Relaxed structures: MgZnO2

Films of MgZnO2 with (11-20) faces were cut to different thicknesses. Each has the bulk's composition, and bare surfaces. Indices refer to the conventional cell of the ordered crystal (R3m). On the cubic axes of the simpler crystal in which Mg and Zn aren't told apart, (11-20) is of the type {110}. The in-plane lattice was held at the bulk's, and all atoms relaxed.

MgZnO2 (R3m), relaxed in r2SCAN+rVV10:
{"group": "R3m", "cell": {"a": 3.217, "c": 31.418}, "sites": [["Mg", "3a", 0, 0, 0.0003], ["Mg", "3a", 0, 0, 0.7506], ["O", "3a", 0, 0, 0.1872], ["O", "3a", 0, 0, 0.437], ["O", "3a", 0, 0, 0.6878], ["O", "3a", 0, 0, 0.9377], ["Zn", "3a", 0, 0, 0.2497], ["Zn", "3a", 0, 0, 0.4996]]}

The (11-20) surface of MgZnO2 (R3m), 4.8 Å film, relaxed in r2SCAN:
24
Lattice="10.6639 0.0024 0 -0.9768 5.5005 0 0 0 16.2288" pbc="T T F"
O 7.258 0.279 6.539
O 4.351 1.695 6.494
O 1.403 3.025 6.518
Mg -0.454 2.793 6.621
Mg 7.271 4.184 6.604
O 9.133 4.324 6.562
Zn 5.42 0.196 6.706
Zn 2.513 1.566 6.718
O 1.918 0.3 8.114
Mg 7.755 1.351 8.114
O 9.689 1.634 8.114
Zn 4.823 2.753 8.114
O 6.755 3.043 8.114
Zn 1.896 4.092 8.114
O 3.837 4.446 8.114
Mg 9.668 5.416 8.114
Zn 5.42 0.196 9.523
Zn 2.513 1.566 9.511
Mg -0.454 2.793 9.607
Mg 7.271 4.184 9.624
O 7.258 0.279 9.689
O 4.351 1.695 9.734
O 1.403 3.025 9.711
O 9.133 4.324 9.667

The (11-20) surface of MgZnO2 (R3m), 4.8 Å film, relaxed in r2SCAN+rVV10:
24
Lattice="10.6362 0.0021 0 -0.9743 5.4868 0 0 0 16.2288" pbc="T T F"
O 7.24 0.281 6.538
O 4.343 1.696 6.492
O 1.402 3.022 6.515
Mg -0.453 2.782 6.618
Mg 7.249 4.169 6.601
O 9.11 4.314 6.56
Zn 5.404 0.194 6.707
Zn 2.507 1.561 6.719
O 1.913 0.301 8.114
Mg 7.735 1.347 8.114
O 9.667 1.63 8.114
Zn 4.811 2.746 8.114
O 6.738 3.037 8.114
Zn 1.888 4.079 8.114
O 3.825 4.436 8.114
Mg 9.642 5.398 8.114
Zn 5.404 0.194 9.521
Zn 2.507 1.561 9.509
Mg -0.453 2.782 9.611
Mg 7.249 4.169 9.628
O 7.24 0.281 9.69
O 4.343 1.696 9.737
O 1.402 3.022 9.714
O 9.11 4.314 9.669

The (11-20) surface of MgZnO2 (R3m), 6.5 Å film, relaxed in r2SCAN:
32
Lattice="10.6639 0.0024 0 -0.9768 5.5005 0 0 0 17.8432" pbc="T T F"
O 7.255 0.29 6.548
O 4.352 1.699 6.502
O 1.408 3.01 6.508
Mg -0.45 2.811 6.647
Mg 7.273 4.203 6.605
O 9.135 4.337 6.559
Zn 5.42 0.204 6.76
Zn 2.521 1.561 6.801
Zn 1.914 4.102 8.024
O 1.918 0.297 8.137
Mg 7.747 1.365 8.093
O 9.687 1.659 8.116
Zn 4.844 2.763 8.067
O 6.776 3.075 8.11
O 3.847 4.454 8.127
Mg 9.671 5.444 8.061
O 7.265 0.325 9.734
O 4.335 1.704 9.716
O 1.43 3.048 9.706
O 9.199 4.409 9.728
Zn 5.333 0.013 9.776
Zn 2.402 1.352 9.819
Mg 10.159 2.693 9.782
Mg 7.259 4.116 9.75
Zn 2.033 4.311 11.042
Zn 4.932 2.954 11.083
Mg 0.038 0.061 11.196
Mg 7.761 1.452 11.238
O 1.896 0.26 11.336
O 9.623 1.587 11.284
O 6.766 3.04 11.295
O 3.864 4.449 11.341

The (11-20) surface of MgZnO2 (R3m), 6.5 Å film, relaxed in r2SCAN+rVV10:
32
Lattice="10.6362 0.0021 0 -0.9743 5.4868 0 0 0 17.8432" pbc="T T F"
O 7.236 0.293 6.549
O 4.343 1.701 6.5
O 1.407 3.007 6.505
Mg -0.449 2.799 6.643
Mg 7.25 4.188 6.601
O 9.111 4.326 6.559
Zn 5.404 0.203 6.764
Zn 2.515 1.556 6.805
Zn 1.908 4.089 8.026
O 1.913 0.297 8.14
Mg 7.728 1.362 8.095
O 9.664 1.654 8.117
Zn 4.831 2.756 8.069
O 6.759 3.069 8.111
O 3.836 4.444 8.131
Mg 9.645 5.427 8.063
O 7.246 0.325 9.732
O 4.323 1.7 9.712
O 1.426 3.04 9.703
Mg 7.24 4.105 9.748
O 9.177 4.398 9.726
Zn 5.318 0.012 9.774
Zn 2.395 1.346 9.817
Mg 10.132 2.683 9.781
Zn 2.028 4.3 11.038
Zn 4.916 2.947 11.079
Mg 0.038 0.056 11.2
Mg 7.737 1.445 11.242
O 1.894 0.263 11.338
O 9.598 1.583 11.285
O 6.749 3.036 11.295
O 3.856 4.444 11.343

The (11-20) surface of MgZnO2 (R3m), 8.1 Å film, relaxed in r2SCAN:
40
Lattice="10.6639 0.0024 0 -0.9768 5.5005 0 0 0 19.4576" pbc="T T F"
O 7.255 0.29 6.541
O 4.361 1.707 6.506
O 1.41 3.031 6.525
Mg -0.447 2.825 6.637
Mg 7.271 4.202 6.604
O 9.133 4.347 6.561
Zn 5.42 0.205 6.746
Zn 2.529 1.583 6.774
O 1.918 0.307 8.113
Mg 7.747 1.364 8.09
O 9.685 1.669 8.106
Zn 4.845 2.754 8.099
O 6.777 3.072 8.108
Zn 1.915 4.101 8.077
O 3.853 4.451 8.118
Mg 9.667 5.451 8.073
O 7.282 0.342 9.729
Zn 2.411 1.351 9.729
O 4.353 1.708 9.729
Mg 10.164 2.71 9.729
O 1.438 3.068 9.729
Mg 7.246 4.108 9.729
O 9.196 4.435 9.729
Zn 4.363 5.496 9.729
O 1.918 0.307 11.344
O 6.777 3.072 11.349
O 3.853 4.451 11.339
Mg 7.747 1.364 11.367
O 9.685 1.669 11.351
Zn 4.845 2.754 11.359
Zn 1.915 4.101 11.381
Mg 9.667 5.451 11.384
Zn 5.42 0.205 12.711
Zn 2.529 1.583 12.683
Mg -0.447 2.825 12.821
O 7.255 0.29 12.916
O 1.41 3.031 12.932
Mg 7.271 4.202 12.854
O 9.133 4.347 12.896
O 4.361 1.707 12.951

The (11-20) surface of MgZnO2 (R3m), 8.1 Å film, relaxed in r2SCAN+rVV10:
40
Lattice="10.6362 0.0021 0 -0.9743 5.4868 0 0 0 19.4576" pbc="T T F"
O 7.238 0.293 6.542
O 4.352 1.709 6.507
O 1.41 3.029 6.525
Mg -0.446 2.813 6.634
Mg 7.248 4.187 6.601
O 9.109 4.336 6.562
Zn 5.404 0.204 6.752
Zn 2.522 1.578 6.78
O 1.913 0.305 8.117
Mg 7.727 1.361 8.093
O 9.663 1.665 8.109
Zn 4.831 2.746 8.104
O 6.759 3.065 8.112
Zn 1.911 4.09 8.081
O 3.843 4.442 8.123
Mg 9.641 5.434 8.075
O 7.263 0.343 9.729
Zn 2.404 1.345 9.729
O 4.34 1.704 9.729
Mg 10.139 2.702 9.729
O 1.436 3.061 9.729
Mg 7.226 4.098 9.729
O 9.173 4.423 9.729
Zn 4.35 5.483 9.729
O 1.913 0.305 11.341
O 9.663 1.665 11.349
O 6.759 3.065 11.346
O 3.843 4.442 11.335
Mg 7.727 1.361 11.365
Zn 4.831 2.746 11.353
Zn 1.911 4.09 11.377
Mg 9.641 5.434 11.383
Zn 5.404 0.204 12.706
Zn 2.522 1.578 12.677
Mg -0.446 2.813 12.824
O 7.238 0.293 12.915
O 1.41 3.029 12.932
Mg 7.248 4.187 12.857
O 9.109 4.336 12.896
O 4.352 1.709 12.95
